Relaxed structures: SrRhNiSb2

Films of SrRhNiSb2 with (100) faces were cut to different thicknesses. Each has the bulk's composition, and bare surfaces. Indices refer to the conventional cell of the ordered crystal (P4/nmm). The in-plane lattice was held at the bulk's, and all atoms relaxed.

The (100) surface of SrRhNiSb2 (P4/nmm), 4.5 Å film, relaxed in r2SCAN (VASP):
10
Lattice="4.5237 0 0 0 10.3578 0 0 0 15.2372" pbc="T T F"
Sb 0 1.331 6.251
Sb 2.262 4.942 6.388
Sr 0 7.941 6.513
Rh 2.262 0.122 6.821
Ni 0 3.856 6.855
Ni 2.262 6.502 8.382
Rh 0 10.236 8.416
Sr 2.262 2.417 8.724
Sb 0 5.416 8.85
Sb 2.262 9.027 8.986

The (100) surface of SrRhNiSb2 (P4/nmm), 4.5 Å film, relaxed in PBEsol (Quantum ESPRESSO):
10
Lattice="4.474 0 0 0 10.3151 0 0 0 15.2372" pbc="T T F"
Sb 0 1.323 6.226
Sb 2.237 4.884 6.423
Sr 0 7.962 6.528
Rh 2.237 0.105 6.824
Ni 0 3.785 6.903
Ni 2.237 6.53 8.334
Rh 0 10.211 8.414
Sr 2.237 2.353 8.709
Sb 0 5.431 8.814
Sb 2.237 8.992 9.011

The (100) surface of SrRhNiSb2 (P4/nmm), 6.7 Å film, relaxed in r2SCAN (VASP):
15
Lattice="4.5237 0 0 0 10.3578 0 0 0 17.4744" pbc="T T F"
Sb 2.262 5.135 6.297
Sb 0 1.285 6.389
Sr 0 7.876 6.353
Ni 0 3.934 6.673
Rh 2.262 0.102 6.792
Sr 2.262 2.581 8.737
Sb 0 5.294 8.737
Ni 2.262 6.359 8.737
Sb 2.262 8.88 8.737
Rh 0 10.299 8.737
Rh 2.262 0.102 10.682
Ni 0 3.934 10.802
Sb 0 1.285 11.086
Sr 0 7.876 11.121
Sb 2.262 5.135 11.177

The (100) surface of SrRhNiSb2 (P4/nmm), 6.7 Å film, relaxed in PBEsol (Quantum ESPRESSO):
15
Lattice="4.474 0 0 0 10.3151 0 0 0 17.4744" pbc="T T F"
Sb 2.237 5.111 6.316
Sb 0 1.309 6.412
Sr 0 7.851 6.394
Ni 0 3.903 6.675
Rh 2.237 0.104 6.814
Sr 2.237 2.572 8.737
Sb 0 5.258 8.737
Ni 2.237 6.326 8.737
Sb 2.237 8.816 8.737
Rh 0 10.261 8.737
Rh 2.237 0.104 10.66
Ni 0 3.903 10.799
Sb 0 1.309 11.063
Sr 0 7.851 11.08
Sb 2.237 5.111 11.158

The (100) surface of SrRhNiSb2 (P4/nmm), 8.9 Å film, relaxed in r2SCAN (VASP):
20
Lattice="4.5237 0 0 0 10.3578 0 0 0 19.7117" pbc="T T F"
Sb 2.262 5.163 6.27
Sb 0 1.265 6.376
Sr 0 7.901 6.424
Ni 0 3.933 6.592
Rh 2.262 0.1 6.856
Sr 2.262 2.615 8.59
Sb 0 5.229 8.698
Ni 2.262 6.36 8.667
Sb 2.262 8.899 8.838
Rh 0 10.311 8.766
Rh 2.262 0.046 10.946
Sb 0 1.459 10.873
Ni 0 3.998 11.045
Sb 2.262 5.129 11.013
Sr 0 7.743 11.121
Rh 0 10.258 12.855
Ni 2.262 6.425 13.12
Sr 2.262 2.457 13.288
Sb 2.262 9.092 13.335
Sb 0 5.195 13.442

The (100) surface of SrRhNiSb2 (P4/nmm), 8.9 Å film, relaxed in PBEsol (Quantum ESPRESSO):
20
Lattice="4.474 0 0 0 10.3151 0 0 0 19.7117" pbc="T T F"
Sb 2.237 5.122 6.297
Sb 0 1.284 6.408
Sr 0 7.869 6.484
Ni 0 3.885 6.616
Rh 2.237 0.097 6.89
Sr 2.237 2.602 8.608
Sb 0 5.195 8.712
Ni 2.237 6.336 8.661
Rh 0 10.267 8.776
Sb 2.237 8.84 8.857
Rh 2.237 0.048 10.936
Sb 0 1.475 10.855
Sb 2.237 5.121 11
Ni 0 3.979 11.051
Sr 0 7.713 11.104
Rh 0 10.218 12.822
Ni 2.237 6.43 13.096
Sr 2.237 2.446 13.228
Sb 2.237 9.031 13.304
Sb 0 5.193 13.415
